Relaxed structures: Ta2MoN3

One point defect at a time was put into Ta2MoN3: N vacancy (next to 2 Mo and 3 Ta); N vacancy (next to 5 Ta); N vacancy (next to 4 Mo and 1 Ta). The perfect cell has 24 atoms. Its lattice was held, and the atoms relaxed.

A neutral N vacancy (next to 2 Mo and 3 Ta) in Ta2MoN3 (Pmc21), 24-atom cell, relaxed in r2SCAN:
23
Lattice="-5.7831 0 0 2.8915 0 5.2004 0 8.9341 0" pbc="T T T"
N -2.892 3.964 1.537
N -2.892 0.514 1.555
N 0 3.925 1.607
N 0 0.537 1.673
N -2.892 6.717 2.007
N 0 6.715 2.011
Ta -2.892 2.215 2.613
Ta -4.336 5.197 2.579
Ta -1.447 5.197 2.579
Mo -4.332 8.229 2.603
Mo -1.451 8.229 2.603
Ta 0 2.226 2.796
N -2.892 4.959 4.155
N 0 4.954 4.157
N -2.892 8.453 4.192
N 0 8.475 4.194
N -2.892 2.183 4.655
Mo -1.436 0.739 5.182
Mo 1.436 0.739 5.182
Ta -1.442 3.694 5.16
Ta 1.442 3.694 5.16
Ta -2.892 6.719 5.192
Ta 0 6.723 5.183

A neutral N vacancy (next to 2 Mo and 3 Ta) in Ta2MoN3 (Pmc21), 24-atom cell, relaxed in PBEsol:
23
Lattice="-5.7515 0 0 2.8757 0 5.1731 0 8.8899 0" pbc="T T T"
N -2.876 0.5 1.532
N -2.876 3.948 1.534
N 0 0.523 1.641
N 0 3.908 1.6
N -2.876 6.687 2.002
N 0 6.688 2.013
Ta -2.876 2.198 2.599
Ta -4.312 5.173 2.572
Ta -1.44 5.173 2.572
Mo -4.306 8.188 2.586
Mo -1.445 8.188 2.586
Ta 0 2.203 2.774
N -2.876 4.931 4.142
N 0 4.919 4.142
N -2.876 8.421 4.159
N 0 8.45 4.155
N -2.876 2.171 4.641
Ta -1.438 3.676 5.143
Ta 1.438 3.676 5.143
Mo -1.433 0.732 5.155
Mo 1.433 0.732 5.155
Ta -2.876 6.692 5.166
Ta 0 6.696 5.151

A neutral N vacancy (next to 5 Ta) in Ta2MoN3 (Pmc21), 24-atom cell, relaxed in r2SCAN:
23
Lattice="-5.7831 0 0 2.8915 0 5.2004 0 8.9341 0" pbc="T T T"
Mo -4.333 0.715 0.043
Mo -1.45 0.715 0.043
N -2.892 4.012 1.53
N -2.892 0.518 1.637
N 0 0.517 1.643
N 0 4.037 1.578
N -2.892 6.758 1.947
N 0 6.744 2.003
Ta -2.892 2.264 2.614
Ta 0 2.287 2.621
Ta -4.339 5.267 2.574
Ta -1.444 5.267 2.574
Mo -1.448 8.194 2.646
Mo 1.448 8.194 2.646
N -2.892 4.894 4.118
N -2.892 8.418 4.24
N 0 8.377 4.248
N -2.892 2.19 4.646
N 0 2.238 4.645
Ta 0 6.554 5.113
Ta -1.45 3.724 5.184
Ta 1.45 3.724 5.184
Ta -2.892 6.651 5.168

A neutral N vacancy (next to 5 Ta) in Ta2MoN3 (Pmc21), 24-atom cell, relaxed in PBEsol:
23
Lattice="-5.7515 0 0 2.8757 0 5.1731 0 8.8899 0" pbc="T T T"
Mo -4.31 0.709 0.04
Mo -1.442 0.709 0.04
N -2.876 4.002 1.519
N -2.876 0.506 1.62
N 0 0.5 1.625
N 0 4.018 1.569
N -2.876 6.733 1.944
N 0 6.711 2.007
Ta -2.876 2.251 2.599
Ta 0 2.27 2.605
Ta -4.313 5.239 2.559
Ta -1.439 5.239 2.559
Mo -1.438 8.159 2.631
Mo 1.438 8.159 2.631
N -2.876 4.865 4.096
N 0 8.347 4.221
N -2.876 8.389 4.207
N -2.876 2.173 4.631
N 0 2.217 4.63
Ta 0 6.53 5.092
Ta -2.876 6.623 5.143
Ta -1.443 3.702 5.158
Ta 1.443 3.702 5.158

A neutral N vacancy (next to 4 Mo and 1 Ta) in Ta2MoN3 (Pmc21), 24-atom cell, relaxed in r2SCAN:
23
Lattice="-5.7831 0 0 2.8915 0 5.2004 0 8.9341 0" pbc="T T T"
Mo -4.373 0.786 0.028
Mo -1.41 0.786 0.028
Ta -2.892 6.742 0.015
Ta 0 6.778 0.018
N -2.892 0.434 1.562
N 0 3.93 1.591
N -2.892 3.955 1.585
N -2.892 6.701 2.021
N 0 6.724 2.047
Ta 0 2.094 2.554
Ta -2.892 2.153 2.575
Ta -4.339 5.209 2.595
Ta -1.444 5.209 2.595
Mo -1.399 8.215 2.622
Mo 1.399 8.215 2.622
N -2.892 4.98 4.189
N 0 4.973 4.184
N -2.892 8.502 4.193
N 0 8.463 4.186
N -2.892 2.227 4.613
N 0 2.227 4.584
Ta -1.442 3.719 5.195
Ta 1.442 3.719 5.195

A neutral N vacancy (next to 4 Mo and 1 Ta) in Ta2MoN3 (Pmc21), 24-atom cell, relaxed in PBEsol:
23
Lattice="-5.7515 0 0 2.8757 0 5.1731 0 8.8899 0" pbc="T T T"
Mo -4.338 0.781 0.015
Mo -1.414 0.781 0.015
Ta -4.31 3.699 0
Ta -1.442 3.699 0
Ta -2.876 6.718 0.016
Ta 0 6.745 0.02
N -2.876 0.418 1.536
N -2.876 3.94 1.579
N 0 3.913 1.587
N -2.876 6.676 2.024
N 0 6.703 2.048
Ta 0 2.073 2.532
Ta -2.876 2.137 2.558
Ta -1.435 5.185 2.587
Ta 1.435 5.185 2.587
Mo -1.407 8.17 2.61
Mo 1.407 8.17 2.61
N 0 8.435 4.146
N -2.876 4.95 4.171
N 0 4.948 4.166
N -2.876 8.466 4.168
N -2.876 2.208 4.598
N 0 2.213 4.559
